Relaxed structures: InBAl2As4

In InBAl2As4, every As atom was replaced by P or Sb. Each began in the structure of InBAl2As4, and the atoms and the lattice relaxed within its symmetry.

InBAl2As4 (Pm), relaxed in LDA (VASP):
{"group": "Pm", "cell": {"a": 5.594, "b": 3.859, "c": 7.796, "beta": 90.09}, "sites": [["Al", "1a", 0.2487, 0, 0.2304], ["Al", "1b", 0.755, 0.5, 0.494], ["As", "1a", 0.0135, 0, 0.488], ["As", "1a", 0.9355, 0, 0.0136], ["As", "1b", 0.5141, 0.5, 0.2214], ["As", "1b", 0.5478, 0.5, 0.776], ["B", "1b", 0.7385, 0.5, 0.0057], ["In", "1a", 0.2469, 0, 0.7708]]}

InBAl2P4 (Pm), relaxed in LDA (VASP):
{"group": "Pm", "cell": {"a": 5.393, "b": 3.697, "c": 7.493, "beta": 90.09}, "sites": [["Al", "1a", 0.2481, 0, 0.2294], ["Al", "1b", 0.7533, 0.5, 0.494], ["B", "1b", 0.7388, 0.5, 0.0061], ["In", "1a", 0.2466, 0, 0.7714], ["P", "1a", 0.0133, 0, 0.4874], ["P", "1a", 0.9327, 0, 0.0141], ["P", "1b", 0.5159, 0.5, 0.2189], ["P", "1b", 0.5514, 0.5, 0.7786]]}

InBAl2P4 (Pm), held on the lattice of InBAl2As4, relaxed in LDA (VASP):
{"group": "Pm", "cell": {"a": 5.594, "b": 3.859, "c": 7.796, "beta": 90.09}, "sites": [["Al", "1a", 0.2475, 0, 0.2294], ["Al", "1b", 0.7602, 0.5, 0.4949], ["B", "1b", 0.7319, 0.5, 0.0057], ["In", "1a", 0.2489, 0, 0.7709], ["P", "1a", 0.0137, 0, 0.4878], ["P", "1a", 0.9348, 0, 0.0127], ["P", "1b", 0.5148, 0.5, 0.2187], ["P", "1b", 0.5482, 0.5, 0.78]]}
